Relaxed structures: GeSe

A uniaxial stress strained GeSe along [010]. Positive strain is tensile. The atoms and the rest of the lattice relaxed, so that the only stress is the imposed one.

GeSe (Pnma), -1% uniaxial strain along [010], relaxed in r2SCAN+rVV10 (our DFT code):
{"group": "Pnma", "cell": {"a": 11.015, "b": 3.765, "c": 4.582}, "sites": [["Ge", "4c", 0.1252, 0.25, 0.1163], ["Se", "4c", 0.1486, 0.75, 0.4881]]}

GeSe (Pnma), -1% uniaxial strain along [010], relaxed in rVV10 (our DFT code):
{"group": "Pnma", "cell": {"a": 11.292, "b": 3.914, "c": 4.529}, "sites": [["Ge", "4c", 0.127, 0.25, 0.124], ["Se", "4c", 0.1456, 0.75, 0.5089]]}

GeSe (Pnma), -1% uniaxial strain along [010], relaxed in LDA (CP2K):
{"group": "Pnma", "cell": {"a": 10.698, "b": 3.79, "c": 4.288}, "sites": [["Ge", "4c", 0.1209, 0.25, 0.1099], ["Se", "4c", 0.1442, 0.75, 0.5048]]}

GeSe (Pnma), -0.5% uniaxial strain along [010], relaxed in r2SCAN+rVV10 (our DFT code):
{"group": "Pnma", "cell": {"a": 11.012, "b": 3.784, "c": 4.56}, "sites": [["Ge", "4c", 0.1253, 0.25, 0.1153], ["Se", "4c", 0.1485, 0.75, 0.4881]]}

GeSe (Pnma), -0.5% uniaxial strain along [010], relaxed in rVV10 (our DFT code):
{"group": "Pnma", "cell": {"a": 11.301, "b": 3.934, "c": 4.505}, "sites": [["Ge", "4c", 0.1276, 0.25, 0.123], ["Se", "4c", 0.1453, 0.75, 0.5095]]}

GeSe (Pnma), -0.5% uniaxial strain along [010], relaxed in LDA (CP2K):
{"group": "Pnma", "cell": {"a": 10.706, "b": 3.809, "c": 4.266}, "sites": [["Ge", "4c", 0.1215, 0.25, 0.1087], ["Se", "4c", 0.1439, 0.75, 0.5052]]}

GeSe (Pnma), +0.5% uniaxial strain along [010], relaxed in r2SCAN+rVV10 (our DFT code):
{"group": "Pnma", "cell": {"a": 11.011, "b": 3.822, "c": 4.515}, "sites": [["Ge", "4c", 0.1257, 0.25, 0.1132], ["Se", "4c", 0.1481, 0.75, 0.4882]]}

GeSe (Pnma), +0.5% uniaxial strain along [010], relaxed in rVV10 (our DFT code):
{"group": "Pnma", "cell": {"a": 11.319, "b": 3.974, "c": 4.457}, "sites": [["Ge", "4c", 0.1287, 0.25, 0.1212], ["Se", "4c", 0.1446, 0.75, 0.5108]]}

GeSe (Pnma), +0.5% uniaxial strain along [010], relaxed in LDA (CP2K):
{"group": "Pnma", "cell": {"a": 10.726, "b": 3.847, "c": 4.224}, "sites": [["Ge", "4c", 0.1229, 0.25, 0.1067], ["Se", "4c", 0.1431, 0.75, 0.5064]]}

GeSe (Pnma), +1% uniaxial strain along [010], relaxed in r2SCAN+rVV10 (our DFT code):
{"group": "Pnma", "cell": {"a": 11.014, "b": 3.841, "c": 4.495}, "sites": [["Ge", "4c", 0.1259, 0.25, 0.1118], ["Se", "4c", 0.1481, 0.75, 0.4877]]}

GeSe (Pnma), +1% uniaxial strain along [010], relaxed in rVV10 (our DFT code):
{"group": "Pnma", "cell": {"a": 11.334, "b": 3.993, "c": 4.433}, "sites": [["Ge", "4c", 0.1293, 0.25, 0.121], ["Se", "4c", 0.1442, 0.75, 0.5124]]}

GeSe (Pnma), +1% uniaxial strain along [010], relaxed in LDA (CP2K):
{"group": "Pnma", "cell": {"a": 10.735, "b": 3.866, "c": 4.203}, "sites": [["Ge", "4c", 0.1236, 0.25, 0.1058], ["Se", "4c", 0.1427, 0.75, 0.5071]]}

GeSe (Pnma), +1% uniaxial strain along [010], other dimensions held, relaxed in r2SCAN+rVV10 (our DFT code):
{"group": "Pnma", "cell": {"a": 11.006, "b": 3.841, "c": 4.538}, "sites": [["Ge", "4c", 0.1257, 0.25, 0.1141], ["Se", "4c", 0.1484, 0.75, 0.4865]]}

GeSe (Pnma), +1% uniaxial strain along [010], other dimensions held, relaxed in rVV10 (our DFT code):
{"group": "Pnma", "cell": {"a": 11.31, "b": 3.993, "c": 4.481}, "sites": [["Ge", "4c", 0.1287, 0.25, 0.122], ["Se", "4c", 0.1448, 0.75, 0.5088]]}

GeSe (Pnma), +1% uniaxial strain along [010], other dimensions held, relaxed in LDA (CP2K):
{"group": "Pnma", "cell": {"a": 10.715, "b": 3.866, "c": 4.245}, "sites": [["Ge", "4c", 0.1228, 0.25, 0.1075], ["Se", "4c", 0.1433, 0.75, 0.5044]]}
